Relaxed structures: Sc3Pt2

The outermost plane of Pt on both faces of a (10-10) film of Sc3Pt2 was replaced by Ni, Pd or Ag. The film has 15 atoms in its cell. They relaxed, at the in-plane lattice that an earlier step gave it.

A (10-10) film of Sc3Pt2, about 12 Å thick, relaxed in PBEsol (Quantum ESPRESSO):
15
Lattice="4.5344 0 0 0 5.5752 0 0 0 23.4716" pbc="T T F"
Sc 0 1.89 6.64
Pt 0 4.589 6.782
Sc 2.267 5.358 7.803
Pt 0 0.959 9.131
Sc 0 3.663 9.229
Sc 2.267 1.892 10.397
Pt 2.267 4.661 10.46
Sc 0 0 11.736
Pt 2.267 0.914 13.011
Sc 2.267 3.683 13.075
Sc 0 1.912 14.243
Pt 0 4.616 14.341
Sc 2.267 0.218 15.668
Pt 0 0.986 16.69
Sc 0 3.686 16.831

A (10-10) film of Sc3Pt2, about 12 Å thick, relaxed in r2SCAN (VASP):
15
Lattice="4.5344 0 0 0 5.5752 0 0 0 23.4716" pbc="T T F"
Sc 0 1.905 6.525
Pt 0 4.601 6.68
Sc 2.267 5.403 7.742
Pt 0 0.985 9.079
Sc 0 3.682 9.159
Sc 2.267 1.9 10.386
Pt 2.267 4.658 10.43
Sc 0 0 11.736
Pt 2.267 0.917 13.041
Sc 2.267 3.675 13.086
Sc 0 1.893 14.313
Pt 0 4.59 14.392
Sc 2.267 0.172 15.729
Pt 0 0.974 16.792
Sc 0 3.67 16.947

A (10-10) film of Sc3Pt2, about 12 Å thick, with Ni for the outermost Pt, relaxed in PBEsol (Quantum ESPRESSO):
15
Lattice="4.5344 0 0 0 5.5752 0 0 0 23.2151" pbc="T T F"
Sc 0 1.974 6.593
Ni 0 4.707 6.825
Sc 2.267 5.281 7.673
Pt 0 0.921 8.981
Sc 0 3.664 9.126
Sc 2.267 1.877 10.249
Pt 2.267 4.648 10.35
Sc 0 0 11.608
Pt 2.267 0.928 12.865
Sc 2.267 3.698 12.966
Sc 0 1.911 14.089
Pt 0 4.654 14.235
Sc 2.267 0.294 15.542
Ni 0 0.868 16.39
Sc 0 3.602 16.622

A (10-10) film of Sc3Pt2, about 12 Å thick, with Ni for the outermost Pt, relaxed in r2SCAN (VASP):
15
Lattice="4.5344 0 0 0 5.5752 0 0 0 23.2151" pbc="T T F"
Sc 0 1.996 6.485
Ni 0 4.735 6.718
Sc 2.267 5.319 7.608
Pt 0 0.947 8.924
Sc 0 3.682 9.056
Sc 2.267 1.884 10.237
Pt 2.267 4.644 10.322
Sc 0 0 11.608
Pt 2.267 0.931 12.893
Sc 2.267 3.692 12.978
Sc 0 1.893 14.159
Pt 0 4.628 14.291
Sc 2.267 0.256 15.608
Ni 0 0.841 16.497
Sc 0 3.579 16.731

A (10-10) film of Sc3Pt2, about 12 Å thick, with Pd for the outermost Pt, relaxed in PBEsol (Quantum ESPRESSO):
15
Lattice="4.5344 0 0 0 5.5752 0 0 0 23.2151" pbc="T T F"
Sc 0 1.92 6.52
Pd 0 4.651 6.625
Sc 2.267 5.384 7.693
Pt 0 0.947 8.978
Sc 0 3.657 9.114
Sc 2.267 1.889 10.272
Pt 2.267 4.655 10.33
Sc 0 0 11.608
Pt 2.267 0.92 12.885
Sc 2.267 3.686 12.943
Sc 0 1.918 14.101
Pt 0 4.628 14.237
Sc 2.267 0.191 15.522
Pd 0 0.924 16.59
Sc 0 3.655 16.695

A (10-10) film of Sc3Pt2, about 12 Å thick, with Pd for the outermost Pt, relaxed in r2SCAN (VASP):
15
Lattice="4.5344 0 0 0 5.5752 0 0 0 23.2151" pbc="T T F"
Sc 0 1.939 6.411
Pd 0 4.667 6.517
Sc 2.267 5.426 7.63
Pt 0 0.972 8.926
Sc 0 3.679 9.045
Sc 2.267 1.897 10.261
Pt 2.267 4.654 10.3
Sc 0 0 11.608
Pt 2.267 0.922 12.916
Sc 2.267 3.678 12.954
Sc 0 1.896 14.17
Pt 0 4.603 14.289
Sc 2.267 0.149 15.585
Pd 0 0.908 16.698
Sc 0 3.636 16.804

A (10-10) film of Sc3Pt2, about 12 Å thick, with Ag for the outermost Pt, relaxed in PBEsol (Quantum ESPRESSO):
15
Lattice="4.5344 0 0 0 5.5752 0 0 0 23.2151" pbc="T T F"
Ag 0 4.59 6.353
Sc 0 1.83 6.483
Sc 2.267 5.455 7.721
Pt 0 0.937 8.958
Sc 0 3.652 9.077
Sc 2.267 1.899 10.28
Pt 2.267 4.652 10.315
Sc 0 0 11.608
Pt 2.267 0.923 12.9
Sc 2.267 3.676 12.935
Sc 0 1.923 14.138
Pt 0 4.638 14.257
Sc 2.267 0.12 15.495
Sc 0 3.745 16.732
Ag 0 0.985 16.862

A (10-10) film of Sc3Pt2, about 12 Å thick, with Ag for the outermost Pt, relaxed in r2SCAN (VASP):
15
Lattice="4.5344 0 0 0 5.5752 0 0 0 23.2151" pbc="T T F"
Ag 0 4.6 6.24
Sc 0 1.842 6.376
Sc 2.267 5.487 7.659
Pt 0 0.962 8.906
Sc 0 3.669 9.012
Sc 2.267 1.905 10.269
Pt 2.267 4.652 10.283
Sc 0 0 11.608
Pt 2.267 0.923 12.932
Sc 2.267 3.67 12.946
Sc 0 1.907 14.203
Pt 0 4.613 14.309
Sc 2.267 0.088 15.556
Sc 0 3.734 16.84
Ag 0 0.975 16.975
